Relaxed structures: NbTiSiGe

The amount of Ta in NbTiSiGe was varied, by putting it in place of one Nb atom (site 1 of 2) in cells of 32 and 16 atoms. In each cell the atoms and the lattice relaxed.

Ta substituting for Nb (site 1 of 2) in NbTiSiGe (Pmmm), 12.5% Ta, relaxed in PBE (Quantum ESPRESSO):
{"group": "Fmmm", "cell": {"a": 9.326, "b": 14.457, "c": 15.154}, "sites": [["Ge", "16m", 0, 0.1248, 0.3721], ["Ge", "16m", 0, 0.1251, 0.1276], ["Nb", "4a", 0, 0, 0], ["Nb", "8h", 0, 0.25, 0.5], ["Nb", "16k", 0.25, 0.1249, 0.25], ["Si", "16j", 0.25, 0.25, 0.1226], ["Si", "16n", 0.2496, 0, 0.1225], ["Ta", "4b", 0, 0, 0.5], ["Ti", "8c", 0, 0.25, 0.25], ["Ti", "8i", 0, 0, 0.2497], ["Ti", "16o", 0.2495, 0.1249, 0.5]]}

Ta substituting for Nb (site 1 of 2) in NbTiSiGe (Pmmm), 25% Ta, relaxed in PBE (Quantum ESPRESSO):
{"group": "Cmmm", "cell": {"a": 7.238, "b": 9.296, "c": 7.581}, "sites": [["Ge", "8o", 0.2499, 0, 0.2445], ["Nb", "2c", 0, 0.5, 0.5], ["Nb", "4e", 0.25, 0.25, 0], ["Si", "8n", 0, 0.2501, 0.2551], ["Ta", "2d", 0, 0, 0.5], ["Ti", "2a", 0, 0, 0], ["Ti", "2b", 0, 0.5, 0], ["Ti", "4f", 0.25, 0.25, 0.5]]}
